Crystal record: La2CuSi (Pmm2)

This crystal was modelled from La2CuAl (Pmm2) by replacing Al by Si.

Method
Structure relaxed by PBEsol in our DFT code. Relaxed separately: the machine-learned potential PET-OMat-S.

Computing times, on virtual CPUs of a shared AMD EPYC server
Method | k-points | One run
PBEsol (our DFT code) | 11×8×7 | 49 s on 1 CPU
r2SCAN (our DFT code) | 11×8×7 | 72 s on 1 CPU
mBEEF (VASP) | 11×8×7 | not given
HSE06 (our DFT code) | 9×7×6 | 67 s on 4 CPUs
PET-OMat-S | n/a | under 1 s on 1 CPU
One run is the wall time to compute the 4-atom cell from scratch, at fixed geometry with those k-points, plus any analysis of its bands, orbitals and charges, which differs between methods.

A machine-learned potential finds that this structure, once disturbed, distorts and gains at least 83 meV per atom. The plasma energy is the unscreened one, from the bands' slopes on the Fermi surface, which was sampled on a fine grid of its own, and not on the k-mesh. It is not the plasmon's energy, which is shifted by transitions between bands. Among metals that have been measured, Drude fits to optical data mostly come within 10% of such values for simple and noble metals. They are up to about 40% lower for transition metals and their compounds, and lower still for strongly correlated ones. The mean over directions is a root mean square. The product ρλ of resistivity and mean free path follows from the Fermi surface alone, which was sampled on a fine grid of its own, and not on the k-mesh. It assumes one mean free path λ for all electrons, and gives neither ρ nor λ by itself. The smaller it is, the less resistivity a thin film's or wire's surfaces add. As a guide to real films it is rough: among metals that have been measured, fits to resistivity against thickness match it for some, and are larger for most, at times tenfold. The mean over directions is a harmonic one.

Structure
The crystal is orthorhombic (Pmm2). Its primitive cell in fractional coordinates:
a, b, c = 3.891, 4.496, 5.204 Å; α, β, γ = 90°, 90°, 90°
Si 0.5 0.5 0.8535
Cu 0.5 0 0.5713
La 0 0 0.0035
La 0 0.5 0.394

Properties
Property | Method and value
Formation energy (eV/atom) | PBEsol gives −0.381, PET-OMat-S gives −0.382
Volume per atom (Å³) | PBEsol gives 22.76, PET-OMat-S gives 23.89
Drude plasma energy (mean over directions), in eV | PBEsol gives 2.70
Resistivity times mean free path, ρλ (mean over directions), in 10⁻¹⁶ Ω m² | PBEsol gives 20.0

It has no band gap in PBEsol. It has none in HSE06 either. r2SCAN in our DFT code disagrees on the resistivity times mean free path, ρλ (mean over directions), giving 26.4 × 10⁻¹⁶ Ω m².

Stability
At 0 K, PBEsol finds it unstable against strain.